Trigonal NaLi7O4 from first principles

NaLi7O4 was modelled from AgCu7O4 (R-3m; itself made from Cu2O by substitution) by replacing Cu by Li, then replacing Ag by Na.

How was it computed?
We optimised the atoms and lattice with plane-wave PBE in VASP, keeping the symmetry. We then ran the hybrid PBE0@PBE (GPAW) on the result. For comparison we relaxed it with the machine-learned potential MACE-MPA-0.

Computing times, on virtual CPUs of a shared server
Method | k-points | One run
PBE (VASP) | 5×5×5 | not given
PBE0@PBE (GPAW) | 3×3×3 | 2.7 min on 2 CPUs
MACE-MPA-0 | n/a | under 1 s on 1 CPU
One run is the wall time to compute the 12-atom cell from scratch, at fixed geometry with those k-points, plus any analysis of its bands, orbitals and charges, which differs between methods.

A machine-learned potential finds that this structure, once disturbed, distorts and gains at least 224 meV per atom. The PBE0@PBE k-mesh misses a band edge, which was reached by a step of 0.08 eV along the PBE bands.

What does the calculation predict?
Property | Method and value
Band gap (eV) | PBE gives 2.24, PBE0@PBE gives 4.38
Formation energy (eV/atom) | PBE gives −1.512, MACE-MPA-0 gives −1.534
Volume per atom (Å³) | PBE gives 13.04, MACE-MPA-0 gives 13.75
Harmonic-mean electron mass (m_e) | PBE gives 0.494

In PBE the gap is indirect; the valence edge is mainly O p; the conduction edge is mainly O s and Li s.

What is known of its stability?
At 0 K, MACE-MPA-0 finds it unstable, with imaginary vibration at the zone centre (down to 80i cm⁻¹).

Where are the atoms?
The crystal is trigonal (R-3m). Its primitive cell in fractional coordinates:
a, b, c = 6.14, 6.14, 6.14 Å; α, β, γ = 58.1°, 58.1°, 58.1°
O 0.8771 0.8771 0.8771
O 0.6417 0.6417 0.6417
O 0.3583 0.3583 0.3583
O 0.1229 0.1229 0.1229
Li 0.5 0 0
Li 0 0.5 0
Li 0 0 0.5
Li 0 0 0
Li 0 0.5 0.5
Li 0.5 0 0.5
Li 0.5 0.5 0
Na 0.5 0.5 0.5